Nb2MoRu9 (P-3m1)

Nb2MoRu9 was modelled from NbRu3 (Pm-3m) by replacing 33.3% of the Nb by Mo in an ordered pattern.

Our DFT code relaxed the cell in r2SCAN, with our DFT code's soft PAW datasets, plane waves to 500 eV, Gaussian smearing of 0.1 eV. A copy was also relaxed with the hybrid HSE06 (our DFT code) and PBEsol (our DFT code).

Computing times, on virtual CPUs of a shared AMD EPYC server
Method | k-points | One run
r2SCAN (our DFT code) | 7×7×5 | 46 s on 1 CPU
r2SCAN (VASP) | 7×7×5 | not given
PBEsol (our DFT code) | 7×7×5 | 36 s on 1 CPU
r2SCAN-L (VASP) | 7×7×5 | not given
r2SCAN+rVV10 (our DFT code) | 7×7×5 | 36 s on 1 CPU
HSE06 (our DFT code) | 7×7×5 | 58 s on 8 CPUs
HSEsol (our DFT code) | 7×7×5 | 56 s on 8 CPUs
One run is the wall time to compute the 12-atom cell from scratch, at fixed geometry with those k-points, plus any analysis of its bands, orbitals and charges, which differs between methods.

HSE06 tends to make a metal's bands too wide and its moments too large, so a GGA is often nearer to measurement. The density of states is a broadened average over interpolated bands, and can be 20% or more from the value at the Fermi level itself.

Formation energy (eV/atom): r2SCAN gives −0.100, HSE06 gives −0.129, PBEsol gives −0.085
Volume per atom (Å³): r2SCAN gives 14.35, HSE06 gives 14.08, PBEsol gives 14.13
Bulk modulus (GPa): PBEsol gives 305
Density of states within 0.4 eV of E_F (states/eV per atom): r2SCAN gives 1.01, HSE06 gives 0.83, PBEsol gives 1.04
Shear modulus (GPa): PBEsol gives 153
Debye temperature from elasticity (K): PBEsol gives 498

It has no band gap in r2SCAN, and the states at the Fermi level are mainly Ru d. It has none in HSE06 or HSEsol either. The machine-learned potential SevenNet-0 disagrees on the shear modulus, giving 35 GPa.

At 0 K, r2SCAN finds no imaginary vibration at the zone centre.

The crystal is trigonal (P-3m1). Its primitive cell in fractional coordinates:
a, b, c = 5.455, 5.455, 6.681 Å; α, β, γ = 90°, 90°, 60°
Mo 0 0 0
Nb 0.3333 0.3333 0.3351
Nb 0.6667 0.6667 0.6649
Ru 0 0.5 0
Ru 0.3294 0.8353 0.3293
Ru 0.6706 0.1647 0.6707
Ru 0.5 0 0
Ru 0.8353 0.3294 0.3293
Ru 0.1647 0.6706 0.6707
Ru 0.1647 0.1647 0.6707
Ru 0.5 0.5 0
Ru 0.8353 0.8353 0.3293